Relaxed structures: Pt5InPb

One point defect at a time was put into Pt5InPb: Pb vacancy; In vacancy; In-on-Pt antisite (12-fold site). The perfect cell has 28 atoms. Its lattice was held, and the atoms relaxed.

A neutral Pb vacancy in Pt5InPb (P4/mmm), 28-atom cell, relaxed in PBE:
{"group": "I4/mmm", "cell": {"a": 8.04, "c": 16.113}, "sites": [["In", "8f", 0.25, 0.25, 0.25], ["Pb", "2b", 0, 0, 0.5], ["Pb", "4c", 0, 0.5, 0], ["Pt", "4d", 0, 0.5, 0.25], ["Pt", "4e", 0, 0, 0.2507], ["Pt", "16n", 0, 0.243, 0.124], ["Pt", "16n", 0, 0.2515, 0.3753]]}

A neutral In vacancy in Pt5InPb (P4/mmm), 28-atom cell, relaxed in PBE:
{"group": "I4/mmm", "cell": {"a": 8.04, "c": 16.113}, "sites": [["In", "2a", 0, 0, 0], ["In", "4c", 0, 0.5, 0], ["Pb", "8f", 0.25, 0.25, 0.25], ["Pt", "8h", 0.2437, 0.2437, 0.5], ["Pt", "16n", 0, 0.2395, 0.3787], ["Pt", "16n", 0, 0.2522, 0.1238]]}

A neutral In-on-Pt antisite (12-fold site) in Pt5InPb (P4/mmm), 28-atom cell, relaxed in PBE:
{"group": "I4/mmm", "cell": {"a": 8.04, "c": 16.113}, "sites": [["In", "2a", 0, 0, 0], ["In", "8h", 0.2395, 0.2395, 0.5], ["Pb", "4d", 0, 0.5, 0.25], ["Pb", "4e", 0, 0, 0.2476], ["Pt", "2b", 0, 0, 0.5], ["Pt", "4c", 0, 0.5, 0], ["Pt", "16n", 0, 0.2502, 0.3715], ["Pt", "16n", 0, 0.2506, 0.1219]]}
